Relaxed structures from a DFT study of Cr on Mg's site in MgF2 (P42/mnm)

They can include metastable forms and reference structures, such as a clean host or a free molecule. Learned potentials proposed many of the starting structures, and made any amorphous part.

A periodic cell (CrF52Mg25, charge +2, net moment 2 μB), relaxed in DD-RSH-CAM:
78
Lattice="9.2388 0 -3.0447 0 4.6194 -9.1341 4.6194 9.2388 0" pbc="T T T"
F 8.4 5.462 -10.822
Mg 6.837 7.024 -10.661
F 10.186 8.292 -10.674
F 10.174 12.949 -10.668
F 8.404 10.088 -10.643
Mg 11.492 11.491 -10.571
F 6.059 6.019 -9.168
F 10.634 5.998 -9.175
F 7.861 7.778 -9.166
F 12.473 12.474 -9.16
Mg 4.651 4.617 -9.139
F 1.273 5.88 -9.138
F 3.174 7.791 -9.144
Mg 9.286 9.166 -9.12
Mg 4.601 9.254 -9.138
F 10.655 10.615 -9.082
F 6.044 10.658 -9.142
F 7.851 12.434 -9.145
Cr 4.629 13.855 -9.135
Mg 9.245 4.616 -9.021
F 5.483 13.007 -7.784
F 5.534 3.718 -7.607
F 3.7 5.53 -7.648
F 8.329 5.503 -7.585
Mg 6.933 6.931 -7.605
F 5.517 8.342 -7.645
F 10.173 8.299 -7.593
F 8.388 10.082 -7.614
F 3.709 10.17 -7.631
F 12.976 10.169 -7.633
Mg 7.049 11.452 -7.634
Mg 11.549 11.553 -7.582
Mg 2.392 6.976 -7.546
F 3.192 3.231 -6.138
Mg 4.609 4.647 -6.107
Mg 9.232 4.598 -6.057
F 6.023 6.037 -6.093
F 10.643 6 -6.12
F 7.854 7.819 -6.085
F 3.236 7.856 -6.058
Mg 9.269 9.208 -6.072
Mg 4.647 9.257 -6.122
F 6.033 10.678 -6.139
F 7.847 3.176 -6.04
F 10.688 10.624 -6.04
Mg 2.329 2.304 -4.597
F 5.491 3.774 -4.564
F 3.706 5.556 -4.586
Mg 2.32 6.928 -4.567
Mg 6.945 6.925 -4.573
Mg 11.486 6.88 -4.632
F 5.548 8.353 -4.591
F 8.345 10.138 -4.571
Mg 6.83 2.403 -4.545
F 0.901 3.687 -4.548
F 10.17 3.686 -4.548
F 8.361 5.513 -4.534
F 10.178 8.325 -4.532
F 8.399 0.847 -4.399
Mg 4.629 9.244 -3.158
F 3.224 3.241 -3.097
Mg 4.593 4.689 -3.059
F 1.403 1.383 -3.019
F 6.03 1.42 -3.033
F 7.837 3.194 -3.037
Mg 9.278 4.601 -3.041
F 6.018 6.076 -3.012
F 10.705 6.065 -3.035
F 7.82 7.836 -3.011
F 3.244 7.858 -3.004
F 12.606 7.976 -3.041
Mg 9.228 9.238 -3.04
Mg 2.387 2.364 -1.608
F 3.705 0.906 -1.511
F 5.475 3.766 -1.536
F 3.693 5.563 -1.505
Mg 7.042 6.83 -1.518
F 5.482 8.391 -1.352

A periodic cell (CrF52Mg25, charge +1, net moment 3 μB), relaxed in DD-RSH-CAM:
78
Lattice="9.2388 0 -3.0447 0 4.6194 -9.1341 4.6194 9.2388 0" pbc="T T T"
F 8.376 5.49 -10.736
Mg 6.898 6.968 -10.656
F 10.166 8.315 -10.665
F 10.162 12.952 -10.662
F 8.367 10.121 -10.65
Mg 11.534 11.527 -10.629
F 6.053 6.017 -9.15
F 10.645 6.011 -9.156
F 12.469 12.463 -9.151
Cr 0.01 4.617 -9.135
Mg 4.64 4.616 -9.136
Mg 9.248 4.616 -9.074
F 1.354 5.96 -9.136
F 3.201 7.813 -9.138
F 7.856 7.806 -9.15
Mg 4.617 9.242 -9.138
Mg 9.268 9.21 -9.128
F 10.658 10.636 -9.12
F 6.034 10.659 -9.137
F 7.835 12.449 -9.138
F 0.883 3.744 -7.692
F 5.532 3.714 -7.609
F 3.715 5.523 -7.629
F 8.34 5.514 -7.6
Mg 2.348 6.944 -7.592
Mg 6.937 6.93 -7.608
F 5.527 8.338 -7.629
F 10.163 8.32 -7.605
F 8.363 10.12 -7.614
F 3.721 10.153 -7.624
F 12.969 10.152 -7.621
Mg 6.985 11.506 -7.618
Mg 11.556 11.55 -7.603
F 3.203 3.223 -6.11
F 7.849 3.193 -6.068
Mg 4.62 4.631 -6.096
Mg 9.245 4.612 -6.074
F 6.031 6.029 -6.091
F 10.653 6.018 -6.096
F 3.225 7.837 -6.082
F 7.848 7.826 -6.087
Mg 4.634 9.243 -6.105
Mg 9.258 9.224 -6.083
F 10.676 10.632 -6.069
F 6.029 10.663 -6.11
Mg 2.323 2.305 -4.576
Mg 6.894 2.349 -4.561
F 0.909 3.703 -4.557
F 5.516 3.736 -4.565
F 10.158 3.702 -4.555
F 3.716 5.535 -4.574
F 8.351 5.517 -4.55
Mg 2.32 6.928 -4.567
Mg 6.942 6.926 -4.57
Mg 11.531 6.911 -4.587
F 5.539 8.342 -4.579
F 8.347 10.141 -4.57
F 8.376 0.872 -4.486
F 10.164 8.332 -4.55
F 3.22 3.219 -3.059
Mg 4.61 4.645 -3.051
Mg 4.63 9.239 -3.105
F 1.409 1.392 -3.028
F 6.044 1.406 -3.04
F 7.845 3.196 -3.042
Mg 9.262 4.614 -3.041
F 6.023 6.05 -3.029
F 10.677 6.043 -3.041
F 3.234 7.844 -3.023
F 7.826 7.838 -3.028
F 12.524 7.895 -3.042
Mg 9.239 9.239 -3.042
F 3.717 0.903 -1.516
Mg 2.345 2.329 -1.55
F 5.512 3.734 -1.529
F 3.713 5.54 -1.514
Mg 6.98 6.887 -1.523
F 5.503 8.365 -1.443

A periodic cell (CrF52Mg25, net moment 4 μB), relaxed in DD-RSH-CAM:
78
Lattice="9.2388 0 -3.0447 0 4.6194 -9.1341 4.6194 9.2388 0" pbc="T T T"
F 10.144 8.328 -10.653
F 8.343 10.133 -10.654
F 10.146 12.956 -10.652
Mg 6.916 6.94 -10.636
Mg 11.536 11.538 -10.639
F 8.301 5.558 -10.51
Cr 0.002 4.619 -9.134
Mg 4.614 4.622 -9.132
Mg 9.24 4.618 -9.076
F 1.417 6.031 -9.135
F 5.999 6.043 -9.117
F 10.653 6.034 -9.124
F 3.212 7.831 -9.135
F 7.817 7.854 -9.119
Mg 4.622 9.245 -9.139
Mg 9.239 9.231 -9.128
F 10.637 10.639 -9.132
F 6.023 10.667 -9.137
F 12.442 12.447 -9.126
F 7.815 12.458 -9.137
F 5.515 3.72 -7.619
F 3.706 5.52 -7.607
F 8.335 5.531 -7.58
Mg 2.323 6.939 -7.597
Mg 6.926 6.932 -7.606
F 5.52 8.342 -7.62
F 10.144 8.333 -7.609
F 3.717 10.149 -7.62
F 8.339 10.138 -7.614
F 12.953 10.147 -7.646
Mg 6.947 11.537 -7.594
Mg 11.54 11.55 -7.612
F 0.945 3.676 -7.456
F 3.243 3.197 -6.073
F 7.814 3.236 -6.101
Mg 4.624 4.618 -6.089
Mg 9.236 4.616 -6.074
F 6.026 6.024 -6.09
F 10.645 6.019 -6.09
F 3.218 7.838 -6.088
F 7.837 7.833 -6.088
Mg 4.627 9.242 -6.105
Mg 9.239 9.239 -6.089
F 6.049 10.621 -6.077
F 10.62 10.66 -6.105
F 12.918 10.181 -4.723
Mg 2.323 2.307 -4.567
Mg 6.916 2.32 -4.584
F 5.524 3.72 -4.564
F 10.146 3.708 -4.558
F 3.719 5.524 -4.569
F 8.343 5.515 -4.558
Mg 2.312 6.929 -4.567
Mg 6.937 6.925 -4.572
Mg 11.54 6.918 -4.582
F 5.528 8.327 -4.598
F 10.157 8.338 -4.571
F 8.348 10.138 -4.559
F 0.91 3.71 -4.533
F 1.421 1.41 -3.052
Mg 4.624 4.627 -3.05
F 6.046 6.004 -3.06
F 3.21 7.823 -3.054
F 7.864 7.815 -3.061
Mg 4.623 9.239 -3.102
F 6.048 1.399 -3.041
F 3.226 3.219 -3.047
F 7.84 3.191 -3.042
Mg 9.241 4.612 -3.039
F 10.651 6.027 -3.043
F 12.446 7.827 -3.043
Mg 9.249 9.235 -3.046
F 5.562 8.3 -1.668
F 3.717 0.901 -1.526
Mg 2.327 2.319 -1.539
F 5.52 3.725 -1.524
F 3.719 5.529 -1.525
Mg 6.947 6.917 -1.542

A periodic cell (CrF52Mg25, charge -1, net moment 5 μB), relaxed in DD-RSH-CAM:
78
Lattice="9.2388 0 -3.0447 0 4.6194 -9.1341 4.6194 9.2388 0" pbc="T T T"
F 8.329 10.123 -10.653
Mg 11.513 11.516 -10.65
Mg 6.909 6.935 -10.629
F 10.135 8.337 -10.631
F 10.12 12.946 -10.631
F 8.234 5.619 -10.348
Cr 0.002 4.619 -9.134
Mg 4.595 4.639 -9.131
Mg 9.235 4.621 -9.087
F 5.95 6.075 -9.096
F 10.67 6.052 -9.113
F 1.566 6.167 -9.135
F 3.279 7.903 -9.134
F 7.781 7.897 -9.098
Mg 9.224 9.231 -9.126
Mg 4.641 9.28 -9.136
F 10.62 10.63 -9.127
F 6.037 10.667 -9.136
F 12.42 12.431 -9.119
F 7.826 12.46 -9.133
F 12.957 10.145 -7.664
F 5.509 3.725 -7.63
F 3.724 5.526 -7.581
F 8.335 5.542 -7.564
Mg 6.923 6.931 -7.61
Mg 2.343 6.963 -7.606
F 10.133 8.336 -7.608
F 5.532 8.355 -7.61
F 3.723 10.142 -7.599
F 8.333 10.142 -7.613
Mg 6.947 11.547 -7.586
Mg 11.54 11.546 -7.616
F 1.003 3.623 -7.301
F 7.775 3.273 -6.121
Mg 4.634 4.611 -6.089
Mg 9.225 4.613 -6.078
F 6.031 6.022 -6.088
F 10.637 6.011 -6.095
F 3.226 7.846 -6.083
F 7.832 7.835 -6.09
Mg 4.638 9.245 -6.1
Mg 9.229 9.247 -6.09
F 6.088 10.584 -6.057
F 10.574 10.687 -6.129
F 3.289 3.171 -6.05
F 12.86 10.234 -4.877
Mg 2.323 2.311 -4.562
Mg 6.916 2.31 -4.592
F 5.53 3.716 -4.565
F 10.14 3.715 -4.579
F 3.73 5.522 -4.57
F 8.331 5.502 -4.569
Mg 2.312 6.929 -4.566
Mg 6.939 6.926 -4.568
Mg 11.52 6.894 -4.572
F 5.529 8.316 -4.614
F 10.139 8.331 -4.597
F 0.907 3.712 -4.514
F 8.354 10.132 -4.548
F 1.443 1.427 -3.059
F 3.243 3.228 -3.051
Mg 4.639 4.626 -3.052
F 6.082 5.96 -3.08
F 3.193 7.805 -3.066
F 7.913 7.782 -3.082
Mg 4.628 9.237 -3.091
F 6.037 1.397 -3.045
F 7.826 3.19 -3.043
Mg 9.222 4.577 -3.042
F 10.584 5.955 -3.044
F 12.297 7.691 -3.043
Mg 9.268 9.219 -3.047
F 5.629 8.238 -1.829
F 3.742 0.912 -1.548
Mg 2.35 2.341 -1.528
F 5.533 3.735 -1.525
F 3.728 5.521 -1.547
Mg 6.954 6.923 -1.549
